Relaxed structures: W3Cr2N5

One point defect at a time was put into W3Cr2N5: N vacancy (next to 6 W); Cr vacancy; W vacancy (site 1 of 2). The perfect cell has 40 atoms. Its lattice was held, and the atoms relaxed.

A neutral N vacancy (next to 6 W) in W3Cr2N5 (P-6m2), 40-atom cell, relaxed in r2SCAN:
{"group": "P3m1", "cell": {"a": 5.601, "c": 13.81}, "sites": [["Cr", "1c", "2/3", "1/3", 0.4094], ["Cr", "1c", "2/3", "1/3", 0.592], ["Cr", "3d", 0.1666, 0.3332, 0.4095], ["Cr", "3d", 0.1674, 0.3348, 0.5913], ["N", "1a", 0, 0, 0.1016], ["N", "1a", 0, 0, 0.3098], ["N", "1a", 0, 0, 0.501], ["N", "1a", 0, 0, 0.6918], ["N", "3d", 0.0009, 0.5005, 0.5006], ["N", "3d", 0.0009, 0.5005, 0.3111], ["N", "3d", 0.0017, 0.5008, 0.8945], ["N", "3d", 0.501, 0.002, 0.689], ["N", "3d", 0.5013, 0.0026, 0.1062], ["W", "1c", "2/3", "1/3", 0.2107], ["W", "1c", "2/3", "1/3", 0.7893], ["W", "1c", "2/3", "1/3", 0.9989], ["W", "3d", 0.1642, 0.3285, 0.998], ["W", "3d", 0.1643, 0.3285, 0.7911], ["W", "3d", 0.167, 0.334, 0.2101]]}

A neutral N vacancy (next to 6 W) in W3Cr2N5 (P-6m2), 40-atom cell, relaxed in PBEsol:
{"group": "P3m1", "cell": {"a": 5.574, "c": 13.753}, "sites": [["Cr", "1c", "2/3", "1/3", 0.409], ["Cr", "1c", "2/3", "1/3", 0.592], ["Cr", "3d", 0.1666, 0.3332, 0.409], ["Cr", "3d", 0.1674, 0.3347, 0.5915], ["N", "1a", 0, 0, 0.1015], ["N", "1a", 0, 0, 0.311], ["N", "1a", 0, 0, 0.5011], ["N", "1a", 0, 0, 0.6913], ["N", "3d", 0.0009, 0.5005, 0.3122], ["N", "3d", 0.001, 0.5005, 0.5006], ["N", "3d", 0.0019, 0.5009, 0.8941], ["N", "3d", 0.5007, 0.0014, 0.6881], ["N", "3d", 0.5011, 0.0021, 0.1062], ["W", "1c", "2/3", "1/3", 0.2111], ["W", "1c", "2/3", "1/3", 0.7893], ["W", "1c", "2/3", "1/3", 0.9991], ["W", "3d", 0.1646, 0.3292, 0.7906], ["W", "3d", 0.1648, 0.3296, 0.9984], ["W", "3d", 0.1669, 0.3338, 0.2103]]}

A neutral Cr vacancy in W3Cr2N5 (P-6m2), 40-atom cell, spin-polarized, relaxed in r2SCAN:
{"group": "P3m1", "cell": {"a": 5.601, "c": 13.81}, "sites": [["Cr", "1c", "2/3", "1/3", 0.5638], ["Cr", "3d", 0.1636, 0.3273, 0.594], ["Cr", "3d", 0.1793, 0.3586, 0.4131], ["N", "1a", 0, 0, 0.1026], ["N", "1a", 0, 0, 0.3007], ["N", "1a", 0, 0, 0.5054], ["N", "1a", 0, 0, 0.6923], ["N", "1a", 0, 0, 0.8952], ["N", "3d", 0.0037, 0.5018, 0.6939], ["N", "3d", 0.0073, 0.5036, 0.3034], ["N", "3d", 0.0185, 0.5093, 0.504], ["N", "3d", 0.5012, 0.0023, 0.8938], ["N", "3d", 0.5017, 0.0033, 0.1078], ["W", "1c", "2/3", "1/3", 0.2156], ["W", "1c", "2/3", "1/3", 0.7861], ["W", "1c", "2/3", "1/3", 0.9995], ["W", "3d", 0.1676, 0.3351, 0.2083], ["W", "3d", 0.1677, 0.3354, 0.7914], ["W", "3d", 0.1718, 0.3436, 0.0002]]}

A neutral Cr vacancy in W3Cr2N5 (P-6m2), 40-atom cell, spin-polarized, relaxed in PBEsol:
{"group": "P3m1", "cell": {"a": 5.574, "c": 13.753}, "sites": [["Cr", "1c", "2/3", "1/3", 0.5824], ["Cr", "3d", 0.1667, 0.3335, 0.4089], ["Cr", "3d", 0.1714, 0.3429, 0.5902], ["N", "1a", 0, 0, 0.1099], ["N", "1a", 0, 0, 0.3159], ["N", "1a", 0, 0, 0.4938], ["N", "1a", 0, 0, 0.6859], ["N", "1a", 0, 0, 0.8932], ["N", "3d", 0.0015, 0.5007, 0.8905], ["N", "3d", 0.0073, 0.5037, 0.3119], ["N", "3d", 0.0091, 0.5045, 0.5015], ["N", "3d", 0.5005, 0.0009, 0.6853], ["N", "3d", 0.5017, 0.0033, 0.1111], ["W", "1c", "2/3", "1/3", 0.0064], ["W", "1c", "2/3", "1/3", 0.2224], ["W", "1c", "2/3", "1/3", 0.7874], ["W", "3d", 0.1675, 0.335, 0.2121], ["W", "3d", 0.1678, 0.3357, 0.7869], ["W", "3d", 0.1708, 0.3416, 0.9995]]}

A neutral W vacancy (site 1 of 2) in W3Cr2N5 (P-6m2), 40-atom cell, relaxed in r2SCAN:
{"group": "P3m1", "cell": {"a": 5.601, "c": 13.81}, "sites": [["Cr", "1c", "2/3", "1/3", 0.4127], ["Cr", "1c", "2/3", "1/3", 0.6001], ["Cr", "3d", 0.167, 0.334, 0.4104], ["Cr", "3d", 0.172, 0.344, 0.5928], ["N", "1a", 0, 0, 0.1024], ["N", "1a", 0, 0, 0.3117], ["N", "1a", 0, 0, 0.5022], ["N", "1a", 0, 0, 0.6927], ["N", "1a", 0, 0, 0.8897], ["N", "3d", 0.0009, 0.5005, 0.3111], ["N", "3d", 0.0027, 0.5014, 0.8969], ["N", "3d", 0.0045, 0.5023, 0.6852], ["N", "3d", 0.5004, 0.0008, 0.1046], ["N", "3d", 0.5005, 0.0009, 0.5011], ["W", "1c", "2/3", "1/3", 0.2094], ["W", "1c", "2/3", "1/3", 0.9906], ["W", "3d", 0.1664, 0.3328, 0.7886], ["W", "3d", 0.1681, 0.3362, 0.2105], ["W", "3d", 0.1693, 0.3387, 0.999]]}

A neutral W vacancy (site 1 of 2) in W3Cr2N5 (P-6m2), 40-atom cell, relaxed in PBEsol:
{"group": "P3m1", "cell": {"a": 5.574, "c": 13.753}, "sites": [["Cr", "1c", "2/3", "1/3", 0.4116], ["Cr", "1c", "2/3", "1/3", 0.5992], ["Cr", "3d", 0.1669, 0.3338, 0.41], ["Cr", "3d", 0.1711, 0.3422, 0.593], ["N", "1a", 0, 0, 0.1025], ["N", "1a", 0, 0, 0.3127], ["N", "1a", 0, 0, 0.5023], ["N", "1a", 0, 0, 0.692], ["N", "1a", 0, 0, 0.8895], ["N", "3d", 0.0006, 0.5003, 0.3123], ["N", "3d", 0.0016, 0.5008, 0.896], ["N", "3d", 0.0034, 0.5017, 0.6851], ["N", "3d", 0.5003, 0.0006, 0.5014], ["N", "3d", 0.5004, 0.0008, 0.1044], ["W", "1c", "2/3", "1/3", 0.2093], ["W", "1c", "2/3", "1/3", 0.9909], ["W", "3d", 0.1669, 0.3337, 0.7887], ["W", "3d", 0.1678, 0.3355, 0.2108], ["W", "3d", 0.1688, 0.3377, 0.999]]}
